Relaxed structures: Li2TaNbO6

One point defect at a time was put into Li2TaNbO6: Li vacancy (site 1 of 2); Nb vacancy; Ta vacancy. The perfect cell has 40 atoms. Its lattice was held, and the atoms relaxed.

A neutral Li vacancy (site 1 of 2) in Li2TaNbO6 (R3), 40-atom cell, spin-polarized, relaxed in PBEsol (VASP):
{"group": "R3", "cell": {"a": 10.402, "c": 14.185}, "sites": [["Li", "3a", 0, 0, 0.3592], ["Li", "9b", 0.005, 0.5006, 0.644], ["Li", "9b", 0.0115, 0.5052, 0.3578], ["Nb", "3a", 0, 0, 0.8455], ["Nb", "9b", 0.0009, 0.5006, 0.8543], ["O", "9b", 0.0081, 0.6899, 0.5786], ["O", "9b", 0.0095, 0.2034, 0.5798], ["O", "9b", 0.0129, 0.1559, 0.2427], ["O", "9b", 0.0243, 0.8475, 0.0874], ["O", "9b", 0.0245, 0.349, 0.0864], ["O", "9b", 0.1563, 0.6762, 0.091], ["O", "9b", 0.1623, 0.1507, 0.7569], ["O", "9b", 0.1719, 0.0203, 0.9084], ["Ta", "3a", 0, 0, 0.1446], ["Ta", "9b", 0.0016, 0.4996, 0.148]]}

A neutral Nb vacancy in Li2TaNbO6 (R3), 40-atom cell, spin-polarized, relaxed in PBEsol (VASP):
{"group": "R3", "cell": {"a": 10.402, "c": 14.185}, "sites": [["Li", "3a", 0, 0, 0.3634], ["Li", "3a", 0, 0, 0.6811], ["Li", "9b", 0.0019, 0.4924, 0.3624], ["Li", "9b", 0.1628, 0.8233, 0.9755], ["Nb", "9b", 0.16, 0.3356, 0.1858], ["O", "9b", 0.0009, 0.3135, 0.423], ["O", "9b", 0.0016, 0.6799, 0.5731], ["O", "9b", 0.0122, 0.195, 0.5828], ["O", "9b", 0.0127, 0.1561, 0.2401], ["O", "9b", 0.0313, 0.8532, 0.0826], ["O", "9b", 0.1338, 0.4449, 0.5799], ["O", "9b", 0.161, 0.6807, 0.0909], ["O", "9b", 0.1648, 0.1641, 0.7468], ["Ta", "3a", 0, 0, 0.1411], ["Ta", "9b", 0.1573, 0.8106, 0.4776]]}
